Relaxed structures: Ga4As3Sb

Biaxial strain was applied to Ga4As3Sb in the (001) plane. Positive strain is tensile. Indices refer to the conventional cell of the ordered crystal (Cm). On the cubic axes of the simpler crystal in which As and Sb aren't told apart, (001) is of the type {311}. The atoms and the rest of the lattice relaxed, so that the only stress is the imposed one.

Ga4As3Sb (Cm), +0.5% biaxial strain in the (001) plane, relaxed in PBEsol (VASP):
{"group": "Cm", "cell": {"a": 13.607, "b": 4.109, "c": 7.056, "beta": 100.32}, "sites": [["As", "2a", 0.0018, 0.5, 0.5053], ["As", "2a", 0.2504, 0, 0.751], ["As", "2a", 0.4981, 0.5, 0.9938], ["Ga", "2a", 0.0524, 0.5, 0.1841], ["Ga", "2a", 0.0653, 0, 0.687], ["Ga", "2a", 0.3145, 0.5, 0.9243], ["Ga", "2a", 0.3182, 0, 0.4545], ["Sb", "2a", 0.2491, 0.5, 0.2499]]}

Ga4As3Sb (Cm), +1% biaxial strain in the (001) plane, relaxed in PBEsol (VASP):
{"group": "Cm", "cell": {"a": 13.675, "b": 4.129, "c": 7.033, "beta": 100.56}, "sites": [["As", "2a", 0.0017, 0.5, 0.5057], ["As", "2a", 0.2504, 0, 0.7511], ["As", "2a", 0.498, 0.5, 0.9939], ["Ga", "2a", 0.0525, 0.5, 0.184], ["Ga", "2a", 0.0654, 0, 0.687], ["Ga", "2a", 0.3146, 0.5, 0.9241], ["Ga", "2a", 0.3183, 0, 0.454], ["Sb", "2a", 0.249, 0.5, 0.2501]]}

Ga4As3Sb (Cm), +1.5% biaxial strain in the (001) plane, relaxed in PBEsol (VASP):
{"group": "Cm", "cell": {"a": 13.743, "b": 4.149, "c": 7.01, "beta": 100.82}, "sites": [["As", "2a", 0.0015, 0.5, 0.5062], ["As", "2a", 0.2504, 0, 0.751], ["As", "2a", 0.4978, 0.5, 0.9943], ["Ga", "2a", 0.0527, 0.5, 0.1843], ["Ga", "2a", 0.0656, 0, 0.6872], ["Ga", "2a", 0.3147, 0.5, 0.9236], ["Ga", "2a", 0.3184, 0, 0.4533], ["Sb", "2a", 0.2489, 0.5, 0.2501]]}

Ga4As3Sb (Cm), +1.5% biaxial strain in the (001) plane, other dimensions held, relaxed in PBEsol (VASP):
{"group": "Cm", "cell": {"a": 13.743, "b": 4.149, "c": 7.08, "beta": 100.23}, "sites": [["As", "2a", 0.0016, 0.5, 0.5055], ["As", "2a", 0.2504, 0, 0.7512], ["As", "2a", 0.4979, 0.5, 0.994], ["Ga", "2a", 0.0527, 0.5, 0.1839], ["Ga", "2a", 0.0653, 0, 0.6868], ["Ga", "2a", 0.3146, 0.5, 0.9242], ["Ga", "2a", 0.3183, 0, 0.4539], ["Sb", "2a", 0.2492, 0.5, 0.2504]]}
